Relaxed structures: BaCaMn2O5

One point defect at a time was put into BaCaMn2O5: Mn vacancy; Ca-on-Mn antisite. The perfect cell has 36 atoms. Its lattice was held, and the atoms relaxed.

A neutral Mn vacancy in BaCaMn2O5 (P4/mmm), 36-atom cell, spin-polarized, not the ground state, relaxed in r2SCAN:
{"group": "I4mm", "cell": {"a": 7.747, "c": 15.054}, "sites": [["Ba", "8c", 0.2411, 0.2411, 0.2574], ["Ca", "8c", 0.2414, 0.2414, 0.4962], ["Mn", "2a", 0, 0, 0.1138], ["Mn", "2a", 0, 0, 0.6254], ["Mn", "2a", 0, 0, 0.8779], ["Mn", "4b", 0, 0.5, 0.1183], ["Mn", "4b", 0, 0.5, 0.378], ["O", "2a", 0, 0, 0.2289], ["O", "2a", 0, 0, 0.7513], ["O", "4b", 0, 0.5, 0.2549], ["O", "8d", 0, 0.2461, 0.8949], ["O", "8d", 0, 0.2481, 0.0965], ["O", "8d", 0, 0.2484, 0.606], ["O", "8d", 0, 0.2742, 0.4036]]}

A neutral Mn vacancy in BaCaMn2O5 (P4/mmm), 36-atom cell, spin-polarized, not the ground state, relaxed in PBEsol:
{"group": "I4mm", "cell": {"a": 7.693, "c": 14.807}, "sites": [["Ba", "8c", 0.2415, 0.2415, 0.2568], ["Ca", "8c", 0.2423, 0.2423, 0.4967], ["Mn", "2a", 0, 0, 0.1142], ["Mn", "2a", 0, 0, 0.6249], ["Mn", "2a", 0, 0, 0.8788], ["Mn", "4b", 0, 0.5, 0.1186], ["Mn", "4b", 0, 0.5, 0.3781], ["O", "2a", 0, 0, 0.2315], ["O", "2a", 0, 0, 0.7515], ["O", "4b", 0, 0.5, 0.2524], ["O", "8d", 0, 0.2463, 0.8951], ["O", "8d", 0, 0.2485, 0.6055], ["O", "8d", 0, 0.2498, 0.0975], ["O", "8d", 0, 0.2735, 0.4032]]}

A neutral Ca-on-Mn antisite in BaCaMn2O5 (P4/mmm), 36-atom cell, spin-polarized, not the ground state, relaxed in r2SCAN:
{"group": "I4mm", "cell": {"a": 7.747, "c": 15.054}, "sites": [["Ba", "8c", 0.2497, 0.2497, 0.7482], ["Ca", "2a", 0, 0, 0.3823], ["Ca", "8c", 0.2465, 0.2465, 0.9994], ["Mn", "2a", 0, 0, 0.1132], ["Mn", "2a", 0, 0, 0.6198], ["Mn", "2a", 0, 0, 0.8789], ["Mn", "4b", 0, 0.5, 0.1174], ["Mn", "4b", 0, 0.5, 0.3812], ["O", "2a", 0, 0, 0.2398], ["O", "2a", 0, 0, 0.7514], ["O", "4b", 0, 0.5, 0.2513], ["O", "8d", 0, 0.2459, 0.8959], ["O", "8d", 0, 0.2488, 0.6043], ["O", "8d", 0, 0.2512, 0.0981], ["O", "8d", 0, 0.2726, 0.4078]]}

A neutral Ca-on-Mn antisite in BaCaMn2O5 (P4/mmm), 36-atom cell, spin-polarized, not the ground state, relaxed in PBEsol:
{"group": "I4mm", "cell": {"a": 7.693, "c": 14.807}, "sites": [["Ba", "8c", 0.2492, 0.2492, 0.7485], ["Ca", "2a", 0, 0, 0.3828], ["Ca", "8c", 0.2462, 0.2462, 0.9994], ["Mn", "2a", 0, 0, 0.1136], ["Mn", "2a", 0, 0, 0.6194], ["Mn", "2a", 0, 0, 0.8799], ["Mn", "4b", 0, 0.5, 0.1178], ["Mn", "4b", 0, 0.5, 0.3814], ["O", "2a", 0, 0, 0.2385], ["O", "2a", 0, 0, 0.7519], ["O", "4b", 0, 0.5, 0.2505], ["O", "8d", 0, 0.247, 0.896], ["O", "8d", 0, 0.2492, 0.6043], ["O", "8d", 0, 0.2511, 0.0991], ["O", "8d", 0, 0.2717, 0.4065]]}
